Relaxed structures: HfPtS4

Sheets with different numbers of (100) layers were taken from layered HfPtS4, stacked as in the bulk. Indices refer to the conventional cell of the ordered crystal (P2/m). On the hexagonal axes of the simpler crystal in which Pt and Hf aren't told apart, (100) is of the type {0001}. Each sheet stands free in vacuum, and its atoms and in-plane lattice relaxed.

A sheet of HfPtS4 (P2/m), 1 layer, unstable to distortion according to a learned potential, relaxed in r2SCAN+D3(BJ) (VASP) (doubtful: the cell's symmetry or starting geometry may have kept it from a lower structure):
6
Lattice="5.9396 0 0 0 3.5811 0 0 0 15.9748" pbc="T T F"
S 1.03 1.791 6.526
S 3.81 0 6.606
Hf 0 0 7.987
Pt 2.97 1.791 7.987
S 2.129 0 9.369
S 4.909 1.791 9.449

A sheet of HfPtS4 (P2/m), 2 layers, relaxed in r2SCAN+D3(BJ) (VASP) (doubtful: the cells may differ in a second way, such as a distortion that only some of them made, so their differences needn't come from the stated change):
12
Lattice="5.9121 0 0 0 3.5746 0 0 0 21.6063" pbc="T T F"
S 3.862 0 6.429
S 1.077 1.787 6.579
Pt 3.079 1.787 7.894
Hf 5.783 0 7.964
S 2.173 0 9.193
S 4.953 1.787 9.499
S 1.187 1.787 12.107
S 3.967 0 12.414
Hf 0.357 0 13.642
Pt 3.061 1.787 13.713
S 5.063 1.787 15.027
S 2.277 0 15.177
